Relaxed structures: LuCu2Si2

One point defect at a time was put into LuCu2Si2: Si vacancy; Cu-on-Si antisite. The perfect cell has 25 atoms. Its lattice was held, and the atoms relaxed.

LuCu2Si2 (I4/mmm), relaxed in r2SCAN+D3(BJ)-ATM:
{"group": "I4/mmm", "cell": {"a": 3.867, "c": 9.923}, "sites": [["Cu", "4d", 0, 0.5, 0.25], ["Lu", "2a", 0, 0, 0], ["Si", "4e", 0, 0, 0.3839]]}

A neutral Si vacancy in LuCu2Si2 (I4/mmm), 25-atom cell, relaxed in r2SCAN:
{"group": "I4", "cell": {"a": 8.688, "c": 9.947}, "sites": [["Cu", "4b", 0, 0.5, 0.0512], ["Cu", "8c", 0.0932, 0.8037, 0.5473], ["Cu", "8c", 0.0964, 0.8078, 0.053], ["Lu", "2a", 0, 0, 0.7995], ["Lu", "8c", 0.0994, 0.302, 0.3012], ["Si", "2a", 0, 0, 0.394], ["Si", "8c", 0.0998, 0.2976, 0.9195], ["Si", "8c", 0.1062, 0.3003, 0.684]]}

A neutral Si vacancy in LuCu2Si2 (I4/mmm), 25-atom cell, relaxed in PBEsol:
{"group": "I4", "cell": {"a": 8.626, "c": 9.919}, "sites": [["Cu", "4b", 0, 0.5, 0.0511], ["Cu", "8c", 0.0927, 0.8046, 0.546], ["Cu", "8c", 0.0951, 0.8098, 0.0557], ["Lu", "2a", 0, 0, 0.7997], ["Lu", "8c", 0.0996, 0.3032, 0.3012], ["Si", "2a", 0, 0, 0.389], ["Si", "8c", 0.1, 0.2969, 0.9197], ["Si", "8c", 0.1061, 0.2996, 0.6836]]}

A neutral Si vacancy in LuCu2Si2 (I4/mmm), 25-atom cell, relaxed in r2SCAN+D3(BJ)-ATM:
{"group": "I4", "cell": {"a": 8.648, "c": 9.923}, "sites": [["Cu", "4b", 0, 0.5, 0.0511], ["Cu", "8c", 0.0932, 0.8039, 0.547], ["Cu", "8c", 0.0961, 0.8083, 0.0539], ["Lu", "2a", 0, 0, 0.7995], ["Lu", "8c", 0.0995, 0.3021, 0.3011], ["Si", "2a", 0, 0, 0.3926], ["Si", "8c", 0.0997, 0.2974, 0.9193], ["Si", "8c", 0.1061, 0.3002, 0.6841]]}

A neutral Cu-on-Si antisite in LuCu2Si2 (I4/mmm), 25-atom cell, relaxed in r2SCAN:
{"group": "I4", "cell": {"a": 8.688, "c": 9.947}, "sites": [["Cu", "2a", 0, 0, 0.1911], ["Cu", "4b", 0, 0.5, 0.0501], ["Cu", "8c", 0.0977, 0.8007, 0.5518], ["Cu", "8c", 0.1003, 0.7995, 0.0458], ["Lu", "2a", 0, 0, 0.8025], ["Lu", "8c", 0.0998, 0.3, 0.2999], ["Si", "2a", 0, 0, 0.4136], ["Si", "8c", 0.1002, 0.3005, 0.9167], ["Si", "8c", 0.1033, 0.3017, 0.684]]}

A neutral Cu-on-Si antisite in LuCu2Si2 (I4/mmm), 25-atom cell, relaxed in PBEsol:
{"group": "I4", "cell": {"a": 8.626, "c": 9.919}, "sites": [["Cu", "2a", 0, 0, 0.1921], ["Cu", "4b", 0, 0.5, 0.05], ["Cu", "8c", 0.0977, 0.8004, 0.5517], ["Cu", "8c", 0.0999, 0.8003, 0.0459], ["Lu", "2a", 0, 0, 0.8018], ["Lu", "8c", 0.0998, 0.3004, 0.3001], ["Si", "2a", 0, 0, 0.4139], ["Si", "8c", 0.1004, 0.3005, 0.9165], ["Si", "8c", 0.1036, 0.3018, 0.6838]]}

A neutral Cu-on-Si antisite in LuCu2Si2 (I4/mmm), 25-atom cell, relaxed in r2SCAN+D3(BJ)-ATM:
{"group": "I4", "cell": {"a": 8.648, "c": 9.923}, "sites": [["Cu", "2a", 0, 0, 0.1915], ["Cu", "4b", 0, 0.5, 0.0501], ["Cu", "8c", 0.0977, 0.8005, 0.5518], ["Cu", "8c", 0.1002, 0.7997, 0.0458], ["Lu", "2a", 0, 0, 0.8022], ["Lu", "8c", 0.0998, 0.3, 0.2999], ["Si", "2a", 0, 0, 0.4137], ["Si", "8c", 0.1003, 0.3005, 0.9165], ["Si", "8c", 0.1034, 0.3017, 0.6841]]}
